Pt2SnGeO2 (Pc)

This crystal was built from PtGeS (Pca21) by replacing S by O, then making a 1 + 1 superlattice of Ge and Sn (001) planes.

Method
The geometry is from HSE06 (VASP, 520 eV cutoff) under symmetry constraints. Single-point runs followed with LAK (VASP). Values from r2SCAN (VASP) and the machine-learned potential MACE-MPA-0 follow a separate relaxation.

Computing times, on virtual CPUs of a shared Intel Xeon server
Method | k-points | One run
HSE06 (VASP) | 3×3×3 | 16 min on 16 CPUs
r2SCAN (VASP) | 4×4×4 | 3.4 min on 2 CPUs
LAK (VASP) | 4×4×4 | 5.8 min on 2 CPUs
TASK (VASP) | 4×4×4 | 15 min on 2 CPUs
DD-RSH-CAM (VASP) | 3×3×3 | 12 min on 16 CPUs
MACE-MPA-0 | n/a | under 1 s on 1 CPU
One run is the wall time to compute the 12-atom cell from scratch, at fixed geometry with those k-points, plus any analysis of its bands, orbitals and charges, which differs between methods. One run of DD-RSH-CAM (VASP) leaves out the run for its permittivity. Semilocal runs correct the energies, forces and stresses of HSE06 (VASP) for a coarse k-mesh, and a single run's time leaves them out.

Spin-orbit coupling is left out of the properties listed below, though the crystal holds Pt. The HSE06 k-mesh is coarse, which can put its gap about 0.1 eV off.

Structure
The crystal is monoclinic (Pc). Its primitive cell in extended XYZ format, in Å:
12
Lattice="-0.041 0 5.67 5.6263 0 -0.0409 0 5.6505 0" pbc="T T T"
O 5.085 2.036 0.377
O 0.585 3.591 3.455
O 3.398 2.059 3.435
O 2.272 3.615 0.398
Sn 5.064 4.808 2.256
Sn 2.251 0.843 2.277
Ge 0.473 0.879 5.159
Ge 3.286 4.771 5.138
Pt -0.014 4.18 5.566
Pt 5.543 1.572 2.882
Pt 2.73 4.079 2.903
Pt 2.799 1.471 5.546

Properties
Property | Method and value
Band gap (eV) | HSE06 gives 1.37, r2SCAN gives 0.82, LAK gives 1.06
Formation energy (eV/atom) | HSE06 gives −0.760, r2SCAN gives −0.820, MACE-MPA-0 gives −0.722
Volume per atom (Å³) | HSE06 gives 15.02, r2SCAN gives 15.21, MACE-MPA-0 gives 15.76
Bulk modulus (GPa) | MACE-MPA-0 gives 119
Harmonic-mean electron mass (m_e) | r2SCAN gives 0.285

In HSE06 the gap is indirect.

Stability
At 0 K, MACE-MPA-0 finds no imaginary vibration at the zone centre.